Crystal record: Mn6Ga5Si2 (P-62m)

The starting structure is that of Rh6B2Sn5 (P-62m), with Rh replaced by Mn, B replaced by Si, and Sn replaced by Ga.

Method
VASP relaxed the atoms and the lattice in PBE, with PBE PAW potentials (Si, Mn_pv, Ga_d), a 520 eV cutoff, Gaussian smearing of 0.1 eV and 5×5×5 k-points along the computed cell's own vectors. The spins are collinear and spin–orbit coupling is left out, so no moment has an orbital part. An atom's moment is the part within a sphere round it, so the atoms' moments needn't add up to the cell's. In a test, such moments on V to Ni lay typically 0.2 to 0.4 μB from measured ordered moments. In a test, a search of spin orders like the one below ended with antiparallel spins for three in four known antiferromagnets, and with parallel ones for seven in eight ferromagnets.

Computing times, on virtual CPUs of a shared Intel Xeon server
Method | k-points | Work | Runs | Total CPU time
PBE (VASP) | 5×5×5 | 1 cell of 13 atoms, relaxed | 7 | 5.8 h
A total includes any relaxation, mostly from another method's geometry, and further runs for band edges, spin states, other properties or references, whose cells and meshes can differ.

A machine-learned potential finds that the relaxed structure, once disturbed, distorts and gains about 34 meV per atom or more. The PBE formation energy is against the pure elements, each relaxed by the same method, and has no fitted corrections. In a test on known compounds, such values lay typically 0.05 eV per atom from measured enthalpies, and over 0.18 in one case of ten.

Structure
The crystal is hexagonal (P-62m). Its 13-atom cell in extended XYZ format, in Å:
13
Lattice="6.4257 0 0 -3.2129 5.5649 0 0 0 5.5462" pbc="T T T"
Si 0 0 2.773
Si 0 0 0
Mn 1.974 0 4.107
Mn 2.226 3.855 1.439
Mn -0.987 1.71 1.439
Mn 1.974 0 1.439
Mn 2.226 3.855 4.107
Mn -0.987 1.71 4.107
Ga 1.233 2.135 0
Ga 3.961 0 0
Ga -1.98 3.43 0
Ga 3.213 1.855 2.773
Ga 0 3.71 2.773

Spin moments in μB, in the same order of atoms:
PBE: −0.11 −0.09 2.55 2.55 2.55 2.55 2.55 2.55 −0.12 −0.12 −0.12 −0.13 −0.13

Results
Net spin moment of the 13-atom cell: PBE gives 14.48 μB
Formation energy: PBE gives 0.093 eV/atom
Volume: PBE gives 15.26 Å³ per atom

In PBE the state given has parallel spins, and no gap or one of under 0.1 eV. Its spins started with sizes of 4 μB on Mn. The crystal was first relaxed from a start with parallel spins, and two other patterns of signs were then tried at that geometry. The first state is the one given. The nearest other had antiparallel spins that cancel, and lay 38 meV per atom of Mn above it. An order that wasn't tried may lie lower. The relaxation kept the symmetry of the atoms and their starting spins. Any distortions of under 0.02 Å were then averaged out.

As the formation energy is positive, the crystal is unstable against its elements in this method.